Relaxed structures: Ti3WSi8

One point defect at a time was put into Ti3WSi8: Si vacancy (next to 5 Si, 3 Ti and 2 W); Si vacancy (next to 5 Si, 4 Ti and 1 W). The perfect cell has 24 atoms. Its lattice was held, and the atoms relaxed.

A neutral Si vacancy (next to 5 Si, 3 Ti and 2 W) in Ti3WSi8 (C222), 24-atom cell, relaxed in r2SCAN (our DFT code):
23
Lattice="4.0996 -4.2528 -4.7293 -4.0996 -4.2528 -4.7293 -4.0996 4.2528 -4.7293" pbc="T T T"
Si -3.331 -2.125 -10.625
Si -2.764 -4.253 -9.459
Ti -0.016 -4.253 -9.459
Si -0.716 -6.397 -8.269
Si -4.883 -2.104 -8.326
Ti -2.044 -2.11 -8.286
Si 0.752 -2.053 -8.311
Si -5.566 -0.035 -7.217
Si 1.338 -4.231 -7.107
Si -2.761 -0.022 -7.081
Si -1.467 -4.218 -6.97
W -0.039 -0.009 -7.022
Si -3.347 -2.2 -5.877
Si -0.783 -2.149 -5.862
Ti 2.056 -2.143 -5.902
Si -4.816 2.144 -5.919
Ti -2.058 2.111 -5.929
Ti 0.077 -4.253 -4.729
Si 2.988 -4.253 -4.729
Si -1.342 0 -4.729
Si 0.769 -2.128 -3.563
Ti -2.058 -2.111 -3.529
W -0.039 0.009 -2.436

A neutral Si vacancy (next to 5 Si, 3 Ti and 2 W) in Ti3WSi8 (C222), 24-atom cell, relaxed in PBEsol (our DFT code):
23
Lattice="4.077 -4.2454 -4.717 -4.077 -4.2454 -4.717 -4.077 4.2454 -4.717" pbc="T T T"
Si -3.325 -2.117 -10.595
Si -2.734 -4.245 -9.434
Ti -0.013 -4.245 -9.434
Si -4.835 -2.103 -8.3
Ti -2.033 -2.107 -8.261
Si 0.744 -2.038 -8.304
Si -0.707 -6.376 -8.246
Si -5.535 -0.034 -7.199
Si 1.328 -4.22 -7.089
Si -2.749 -0.025 -7.062
Si -1.458 -4.212 -6.952
W -0.038 -0.004 -7.007
Si -0.758 -2.143 -5.851
Ti 2.045 -2.139 -5.89
Si -4.784 2.131 -5.905
Ti -2.047 2.109 -5.915
Si -3.333 -2.208 -5.847
Ti 0.073 -4.245 -4.717
Si 2.957 -4.245 -4.717
Si -1.347 0 -4.717
Si 0.752 -2.128 -3.556
Ti -2.047 -2.109 -3.519
W -0.038 0.004 -2.427

A neutral Si vacancy (next to 5 Si, 3 Ti and 2 W) in Ti3WSi8 (C222), 24-atom cell, relaxed in GAM (VASP):
23
Lattice="3.9034 -4.2049 -4.6037 -3.9034 -4.2049 -4.6037 -3.9034 4.2049 -4.6037" pbc="T T T"
Ti -5.872 -2.079 -10.369
Si -3.204 -2.085 -10.333
Si -2.617 -4.205 -9.207
Ti -0.016 -4.205 -9.207
Si -0.697 -6.293 -8.052
Si -4.6 -2.087 -8.083
Ti -1.947 -2.083 -8.053
Si 0.705 -2.065 -8.092
Si -1.305 -4.184 -6.866
Si 1.253 -4.2 -6.92
Si -5.209 -0.021 -6.945
Si -2.65 -0.005 -6.891
W -0.016 0.003 -6.857
Ti 1.956 -2.122 -5.758
Si -4.601 2.088 -5.759
Si -3.198 -2.14 -5.719
Si -0.697 -2.118 -5.728
Ti 0.034 -4.205 -4.604
Si 2.758 -4.205 -4.604
Si -1.307 0 -4.604
Si 0.7 -2.12 -3.478
Ti -1.969 -2.126 -3.442
W -0.016 -0.003 -2.35

A neutral Si vacancy (next to 5 Si, 4 Ti and 1 W) in Ti3WSi8 (C222), 24-atom cell, relaxed in r2SCAN (our DFT code):
23
Lattice="4.0996 -4.2528 -4.7293 -4.0996 -4.2528 -4.7293 -4.0996 4.2528 -4.7293" pbc="T T T"
W -4.013 -4.253 -11.823
Ti -2.042 -6.374 -10.65
Si -3.317 -2.138 -10.624
Si -2.794 -4.263 -9.435
Ti -0.016 -4.261 -9.425
Si -1.375 0.009 -9.376
Si -0.782 -6.421 -8.267
Si -4.807 -2.11 -8.284
Si 0.782 -2.115 -8.293
Ti -2.066 -2.111 -8.239
Si -1.364 -4.253 -7.094
Si 1.34 -4.253 -7.094
Si -5.366 0 -7.094
Si -3.339 -2.121 -5.922
Si -0.782 -2.084 -5.921
Si -4.807 2.11 -5.904
Ti -2.066 2.111 -5.949
Si -2.794 -4.243 -4.753
Ti -0.016 -4.245 -4.763
Si -1.375 -0.009 -4.812
Ti -2.042 -2.132 -3.538
Si 0.761 -2.131 -3.536
W -0.034 0 -2.365

A neutral Si vacancy (next to 5 Si, 4 Ti and 1 W) in Ti3WSi8 (C222), 24-atom cell, relaxed in PBEsol (our DFT code):
23
Lattice="4.077 -4.2454 -4.717 -4.077 -4.2454 -4.717 -4.077 4.2454 -4.717" pbc="T T T"
W -3.992 -4.245 -11.793
Ti -2.029 -6.36 -10.626
Si -3.314 -2.132 -10.595
Si -2.768 -4.257 -9.411
Ti -0.018 -4.25 -9.399
Si -1.385 0.016 -9.341
Si -4.783 -2.115 -8.276
Si 0.763 -2.113 -8.273
Si -0.758 -6.401 -8.248
Ti -2.058 -2.103 -8.214
Si -1.36 -4.245 -7.076
Si 1.344 -4.245 -7.076
Si -5.313 0 -7.076
Si -3.33 -2.103 -5.908
Si -0.758 -2.09 -5.903
Si -4.783 2.115 -5.875
Ti -2.058 2.103 -5.937
Ti -0.018 -4.24 -4.752
Si -1.385 -0.016 -4.81
Si -2.768 -4.234 -4.74
Ti -2.029 -2.13 -3.525
Si 0.747 -2.142 -3.526
W -0.029 0 -2.359

A neutral Si vacancy (next to 5 Si, 4 Ti and 1 W) in Ti3WSi8 (C222), 24-atom cell, relaxed in GAM (VASP):
23
Lattice="3.9034 -4.2049 -4.6037 -3.9034 -4.2049 -4.6037 -3.9034 4.2049 -4.6037" pbc="T T T"
W -3.85 -4.205 -11.509
Ti -1.945 -6.292 -10.385
Si -3.213 -2.095 -10.335
Si -2.612 -4.191 -9.196
Ti 0.002 -4.21 -9.185
Si -6.516 -0.014 -9.219
Si -1.29 0.023 -9.166
Si -0.699 -6.31 -8.07
Si -4.62 -2.101 -8.103
Si 0.691 -2.109 -8.08
Ti -1.988 -2.05 -8
Si -1.283 -4.205 -6.906
Si 1.257 -4.205 -6.906
Si -5.072 0 -6.906
Ti -1.988 2.05 -5.811
Si -3.201 -2.101 -5.731
Si -0.699 -2.1 -5.741
Si -4.62 2.101 -5.708
Ti 0.002 -4.199 -4.626
Si -1.29 -0.023 -4.645
Si 0.703 -2.104 -3.477
Ti -1.945 -2.117 -3.427
W -0.021 0 -2.302
